Relaxed structures: LiMgVO4

One point defect at a time was put into LiMgVO4: V vacancy; Mg-on-V antisite. The perfect cell has 28 atoms. Its lattice was held, and the atoms relaxed.

A neutral V vacancy in LiMgVO4 (Cmcm), 28-atom cell, spin-polarized, relaxed in PBEsol (VASP):
{"group": "Imm2", "cell": {"a": 5.613, "b": 12.452, "c": 8.571}, "sites": [["Li", "2a", 0, 0, 0.1147], ["Li", "2b", 0, 0.5, 0.1822], ["Li", "4d", 0, 0.2388, 0.8386], ["Mg", "4d", 0, 0.1195, 0.4931], ["Mg", "4d", 0, 0.3654, 0.5075], ["O", "4c", 0.1956, 0.5, 0.4924], ["O", "4c", 0.2441, 0.5, 0.981], ["O", "4d", 0, 0.0896, 0.7373], ["O", "4d", 0, 0.1346, 0.2479], ["O", "4d", 0, 0.3558, 0.2654], ["O", "4d", 0, 0.3854, 0.749], ["O", "8e", 0.247, 0.2545, 0.02], ["V", "2b", 0, 0.5, 0.8558], ["V", "4d", 0, 0.2492, 0.1441]]}

A neutral Mg-on-V antisite in LiMgVO4 (Cmcm), 28-atom cell, spin-polarized, relaxed in PBEsol (VASP):
{"group": "Imm2", "cell": {"a": 5.613, "b": 12.452, "c": 8.571}, "sites": [["Li", "2a", 0, 0, 0.1618], ["Li", "2b", 0, 0.5, 0.1615], ["Li", "4d", 0, 0.2525, 0.8413], ["Mg", "2a", 0, 0, 0.846], ["Mg", "4d", 0, 0.126, 0.4972], ["Mg", "4d", 0, 0.3757, 0.5063], ["O", "4c", 0.2359, 0.5, 0.4942], ["O", "4c", 0.2465, 0.5, 0.9816], ["O", "4d", 0, 0.1296, 0.7273], ["O", "4d", 0, 0.1411, 0.2575], ["O", "4d", 0, 0.3639, 0.2589], ["O", "4d", 0, 0.3888, 0.7459], ["O", "8e", 0.2411, 0.2488, 0.0165], ["V", "2b", 0, 0.5, 0.857], ["V", "4d", 0, 0.2511, 0.1435]]}
